Relaxed structures: LuTiN2

In LuTiN2, one N atom in 16 (next to 2 Lu and 4 Ti) was replaced by C or Ge. All runs used one cell of 32 atoms, in which the atoms and the lattice relaxed.

C substituting for N (next to 2 Lu and 4 Ti) in LuTiN2 (P4/mmm), 1 in 16, relaxed in PBEsol (VASP):
{"group": "I4/mmm", "cell": {"a": 8.957, "c": 8.915}, "sites": [["C", "2a", 0, 0, 0], ["Lu", "4d", 0, 0.5, 0.25], ["Lu", "4e", 0, 0, 0.2559], ["Lu", "8f", 0.25, 0.25, 0.25], ["N", "2b", 0, 0, 0.5], ["N", "4c", 0, 0.5, 0], ["N", "8h", 0.2498, 0.2498, 0], ["N", "16n", 0, 0.2505, 0.2536], ["Ti", "8i", 0, 0.2427, 0], ["Ti", "8j", 0, 0.2545, 0.5]]}

Ge substituting for N (next to 2 Lu and 4 Ti) in LuTiN2 (P4/mmm), 1 in 16, relaxed in PBEsol (VASP):
{"group": "I4/mmm", "cell": {"a": 9.049, "c": 9.056}, "sites": [["Ge", "2a", 0, 0, 0], ["Lu", "4d", 0, 0.5, 0.25], ["Lu", "4e", 0, 0, 0.2712], ["Lu", "8f", 0.25, 0.25, 0.25], ["N", "2b", 0, 0, 0.5], ["N", "4c", 0, 0.5, 0], ["N", "8h", 0.2453, 0.2453, 0.5], ["N", "16n", 0, 0.2522, 0.256], ["Ti", "8i", 0, 0.2678, 0], ["Ti", "8j", 0, 0.2588, 0.5]]}
